Relaxed structures: ScTe

In ScTe, every Sc atom was replaced by Ni, Rh or Pd. Each began in the structure of ScTe, and the atoms and the lattice relaxed within its symmetry.

ScTe (P63/mmc), relaxed in RPBE (GPAW):
{"group": "P6_3/mmc", "cell": {"a": 4.173, "c": 7.003}, "sites": [["Sc", "2a", 0, 0, 0], ["Te", "2c", "1/3", "2/3", 0.25]]}

NiTe (P63/mmc), relaxed in RPBE (GPAW):
{"group": "P6_3/mmc", "cell": {"a": 4.05, "c": 5.334}, "sites": [["Ni", "2a", 0, 0, 0], ["Te", "2c", "1/3", "2/3", 0.25]]}

RhTe (P63/mmc), relaxed in RPBE (GPAW):
{"group": "P6_3/mmc", "cell": {"a": 4.087, "c": 5.751}, "sites": [["Rh", "2a", 0, 0, 0], ["Te", "2c", "1/3", "2/3", 0.25]]}

PdTe (P63/mmc), relaxed in RPBE (GPAW):
{"group": "P6_3/mmc", "cell": {"a": 4.237, "c": 5.805}, "sites": [["Pd", "2a", 0, 0, 0], ["Te", "2c", "1/3", "2/3", 0.25]]}

PdTe (P63/mmc), relaxed in PBE (CP2K):
{"group": "P6_3/mmc", "cell": {"a": 4.24, "c": 5.813}, "sites": [["Pd", "2a", 0, 0, 0], ["Te", "2c", "1/3", "2/3", 0.25]]}

PdTe (P63/mmc), held on the lattice of ScTe, relaxed in PBEsol (our DFT code):
{"group": "P6_3/mmc", "cell": {"a": 4.044, "c": 6.936}, "sites": [["Pd", "2a", 0, 0, 0], ["Te", "2c", "1/3", "2/3", 0.25]]}

PdTe (P63/mmc), held on the lattice of ScTe, relaxed in RPBE (GPAW):
{"group": "P6_3/mmc", "cell": {"a": 4.173, "c": 7.003}, "sites": [["Pd", "2a", 0, 0, 0], ["Te", "2c", "1/3", "2/3", 0.25]]}

PdTe (P63/mmc), held on the lattice of ScTe, relaxed in PBE (CP2K):
{"group": "P6_3/mmc", "cell": {"a": 4.128, "c": 6.952}, "sites": [["Pd", "2a", 0, 0, 0], ["Te", "2c", "1/3", "2/3", 0.25]]}
